Relaxed structures: HfZrO4

Biaxial strain was applied to HfZrO4 in the (001) plane. Positive strain is tensile. Indices refer to the conventional cell of the ordered crystal (Pc). The atoms and the rest of the lattice relaxed, so that the only stress is the imposed one.

HfZrO4 (Pc), -1.6% biaxial strain in the (001) plane, relaxed in r2SCAN (VASP):
{"group": "Pc", "cell": {"a": 4.987, "b": 4.963, "c": 5.311, "beta": 90.12}, "sites": [["Hf", "2a", 0.7557, 0.2692, 0.0353], ["O", "2a", 0.0024, 0.4569, 0.7676], ["O", "2a", 0.1249, 0.0795, 0.125], ["O", "2a", 0.5071, 0.4583, 0.736], ["O", "2a", 0.6284, 0.0714, 0.367], ["Zr", "2a", 0.2555, 0.2679, 0.4691]]}

HfZrO4 (Pc), -0.8% biaxial strain in the (001) plane, relaxed in r2SCAN (VASP):
{"group": "Pc", "cell": {"a": 5.027, "b": 5.003, "c": 5.282, "beta": 90.15}, "sites": [["Hf", "2a", 0.7575, 0.2685, 0.0346], ["O", "2a", 0.0048, 0.4594, 0.7692], ["O", "2a", 0.1205, 0.076, 0.1274], ["O", "2a", 0.5096, 0.4609, 0.7345], ["O", "2a", 0.624, 0.0679, 0.3643], ["Zr", "2a", 0.2576, 0.2669, 0.4699]]}

HfZrO4 (Pc), -0.8% biaxial strain in the (001) plane, relaxed in PBEsol (VASP):
{"group": "Pc", "cell": {"a": 5.007, "b": 4.986, "c": 5.261, "beta": 90.16}, "sites": [["Hf", "2a", 0.7562, 0.2692, 0.035], ["O", "2a", 0.0052, 0.458, 0.767], ["O", "2a", 0.1219, 0.0774, 0.1267], ["O", "2a", 0.5094, 0.4589, 0.7364], ["O", "2a", 0.625, 0.0705, 0.366], ["Zr", "2a", 0.2563, 0.2675, 0.469]]}

HfZrO4 (Pc), +0.8% biaxial strain in the (001) plane, relaxed in r2SCAN (VASP):
{"group": "Pc", "cell": {"a": 5.109, "b": 5.084, "c": 5.226, "beta": 90.23}, "sites": [["Hf", "2a", 0.76, 0.2672, 0.0333], ["O", "2a", 0.0087, 0.4635, 0.7718], ["O", "2a", 0.1138, 0.0709, 0.131], ["O", "2a", 0.5136, 0.4648, 0.7325], ["O", "2a", 0.6174, 0.0628, 0.36], ["Zr", "2a", 0.2605, 0.2649, 0.4715]]}

HfZrO4 (Pc), +0.8% biaxial strain in the (001) plane, relaxed in PBEsol (VASP):
{"group": "Pc", "cell": {"a": 5.088, "b": 5.067, "c": 5.201, "beta": 90.23}, "sites": [["Hf", "2a", 0.7588, 0.2679, 0.0336], ["O", "2a", 0.0094, 0.4623, 0.7692], ["O", "2a", 0.1148, 0.072, 0.1306], ["O", "2a", 0.5137, 0.4631, 0.7346], ["O", "2a", 0.6179, 0.0651, 0.3613], ["Zr", "2a", 0.2594, 0.2655, 0.4707]]}

HfZrO4 (Pc), +1.6% biaxial strain in the (001) plane, relaxed in r2SCAN (VASP):
{"group": "Pc", "cell": {"a": 5.149, "b": 5.124, "c": 5.198, "beta": 90.27}, "sites": [["Hf", "2a", 0.7608, 0.2666, 0.0328], ["O", "2a", 0.0101, 0.465, 0.7726], ["O", "2a", 0.1114, 0.0693, 0.1323], ["O", "2a", 0.5152, 0.4662, 0.7318], ["O", "2a", 0.615, 0.0611, 0.3584], ["Zr", "2a", 0.2615, 0.2641, 0.4722]]}

HfZrO4 (Pc), +1.6% biaxial strain in the (001) plane, relaxed in PBEsol (VASP):
{"group": "Pc", "cell": {"a": 5.128, "b": 5.107, "c": 5.173, "beta": 90.27}, "sites": [["Hf", "2a", 0.7597, 0.2673, 0.033], ["O", "2a", 0.011, 0.464, 0.7701], ["O", "2a", 0.1121, 0.0701, 0.132], ["O", "2a", 0.5155, 0.4646, 0.7339], ["O", "2a", 0.6153, 0.0632, 0.3595], ["Zr", "2a", 0.2604, 0.2646, 0.4715]]}

HfZrO4 (Pc), +1.6% biaxial strain in the (001) plane, other dimensions held, relaxed in r2SCAN (VASP):
{"group": "Pc", "cell": {"a": 5.149, "b": 5.124, "c": 5.251, "beta": 90.16}, "sites": [["Hf", "2a", 0.762, 0.2659, 0.0331], ["O", "2a", 0.01, 0.4669, 0.7764], ["O", "2a", 0.1103, 0.0672, 0.1333], ["O", "2a", 0.515, 0.4682, 0.7278], ["O", "2a", 0.614, 0.0591, 0.3576], ["Zr", "2a", 0.2626, 0.264, 0.4718]]}

HfZrO4 (Pc), +1.6% biaxial strain in the (001) plane, other dimensions held, relaxed in PBEsol (VASP):
{"group": "Pc", "cell": {"a": 5.128, "b": 5.107, "c": 5.23, "beta": 90.2}, "sites": [["Hf", "2a", 0.7605, 0.2669, 0.0333], ["O", "2a", 0.0109, 0.4656, 0.7732], ["O", "2a", 0.1114, 0.0683, 0.1329], ["O", "2a", 0.5153, 0.4659, 0.7309], ["O", "2a", 0.6146, 0.0616, 0.3586], ["Zr", "2a", 0.2612, 0.2645, 0.4711]]}
